Relaxed structures: CsAlO2

In CsAlO2, a fraction x of the O atoms was replaced by S. Every composition used one cell of 8 atoms with 4 of these sites, and the atoms and the lattice relaxed.

CsAlSO (Imma), unstable to distortion according to a learned potential, relaxed in LDA (GPAW):
{"group": "Imma", "cell": {"a": 5.861, "b": 7.207, "c": 8.783}, "sites": [["Al", "4e", 0, 0.25, 0.6511], ["Cs", "4e", 0, 0.25, 0.1077], ["O", "4d", 0.25, 0.25, 0.75], ["S", "4b", 0, 0, 0.5]]}

CsAlS2 (Fd-3m), unstable to distortion according to a learned potential, relaxed in PBE (VASP):
{"group": "Fd-3m", "origin": 2, "cell": {"a": 10.206}, "sites": [["Al", "8a", 0.125, 0.125, 0.125], ["Cs", "8b", 0.125, 0.125, 0.625], ["S", "16c", 0, 0, 0]]}

CsAlS2 (Fd-3m), unstable to distortion according to a learned potential, relaxed in LDA (GPAW):
{"group": "Fd-3m", "origin": 2, "cell": {"a": 10.014}, "sites": [["Al", "8a", 0.125, 0.125, 0.125], ["Cs", "8b", 0.125, 0.125, 0.625], ["S", "16c", 0, 0, 0]]}
